Relaxed structures: Na2LiSb

In Na2LiSb, every Na atom was replaced by K, Rb or Cs. Each began in the structure of Na2LiSb, and the atoms and the lattice relaxed within its symmetry.

Na2LiSb (F-43m), relaxed in optB88-vdW (VASP):
{"group": "F-43m", "cell": {"a": 7.166}, "sites": [["Li", "4b", 0, 0, 0.5], ["Na", "4a", 0, 0, 0], ["Na", "4c", 0.25, 0.25, 0.25], ["Sb", "4d", 0.25, 0.25, 0.75]]}

K2LiSb (F-43m), unstable to distortion according to a learned potential, relaxed in optB88-vdW (VASP):
{"group": "F-43m", "cell": {"a": 7.829}, "sites": [["K", "4a", 0, 0, 0], ["K", "4c", 0.25, 0.25, 0.25], ["Li", "4b", 0, 0, 0.5], ["Sb", "4d", 0.25, 0.25, 0.75]]}

Rb2LiSb (F-43m), unstable to distortion according to a learned potential, relaxed in PBEsol (Quantum ESPRESSO):
{"group": "F-43m", "cell": {"a": 8.067}, "sites": [["Li", "4b", 0, 0, 0.5], ["Rb", "4a", 0, 0, 0], ["Rb", "4c", 0.25, 0.25, 0.25], ["Sb", "4d", 0.25, 0.25, 0.75]]}

Rb2LiSb (F-43m), unstable to distortion according to a learned potential, relaxed in optB88-vdW (VASP):
{"group": "F-43m", "cell": {"a": 8.141}, "sites": [["Li", "4b", 0, 0, 0.5], ["Rb", "4a", 0, 0, 0], ["Rb", "4c", 0.25, 0.25, 0.25], ["Sb", "4d", 0.25, 0.25, 0.75]]}

Cs2LiSb (F-43m), unstable to distortion according to a learned potential, relaxed in optB88-vdW (VASP):
{"group": "F-43m", "cell": {"a": 8.496}, "sites": [["Cs", "4a", 0, 0, 0], ["Cs", "4c", 0.25, 0.25, 0.25], ["Li", "4b", 0, 0, 0.5], ["Sb", "4d", 0.25, 0.25, 0.75]]}
